Co2Pt2Ni4SiGe3 (I4mm)

This crystal was modelled from PdPtNi2Ge2 (P4mm) by replacing Pd by Co, then replacing 25% of the Ge by Si in an ordered pattern.

r2SCAN: meta-GGA DFT (VASP), gave the structure
PBEsol: plane-wave DFT (VASP), relaxed for itself
PET-OMat-S: machine-learned potential, relaxed for itself

Computing times, on virtual CPUs of a shared Intel Xeon server
Method | k-points | One run
r2SCAN (VASP) | 7×7×7 | not given
r2SCAN (GPAW) | 7×7×7 | 6.3 min on 8 CPUs
PBEsol (VASP) | 7×7×7 | not given
PET-OMat-S | n/a | under 1 s on 1 CPU
One run is the wall time to compute the 12-atom cell from scratch, at fixed geometry with those k-points, plus any analysis of its bands, orbitals and charges, which differs between methods.

The properties listed below are for a state with no moment on Co or Ni. The density of states is a broadened average over interpolated bands, and can be 20% or more from the value at the Fermi level itself.

Formation energy (eV/atom): r2SCAN gives −0.267, PBEsol gives −0.365, PET-OMat-S gives −0.311
Volume per atom (Å³): r2SCAN gives 12.57, PBEsol gives 12.44, PET-OMat-S gives 12.91
Bulk modulus (GPa): PET-OMat-S gives 180
Density of states within 0.4 eV of E_F (states/eV per atom): r2SCAN gives 0.75, PBEsol gives 0.76

It has no band gap in r2SCAN, and the states at the Fermi level are mainly Co d and Ni d.

At 0 K, PET-OMat-S finds no imaginary vibration in a supercell of 48 atoms.

The crystal is tetragonal, I4mm (No. 107), with a = 4.977 Å, c = 12.175 Å. Its sites are Ni 8c (0.248, 0.248, 0.4998); Si 2a (0, 0, 0.3713); Ge 2a (0, 0, 0.8694), 4b (0, 1/2, 0.1262); Co 2a (0, 0, 0.1847), 2a (0, 0, 0.6772); Pt 4b (0, 1/2, 0.3223).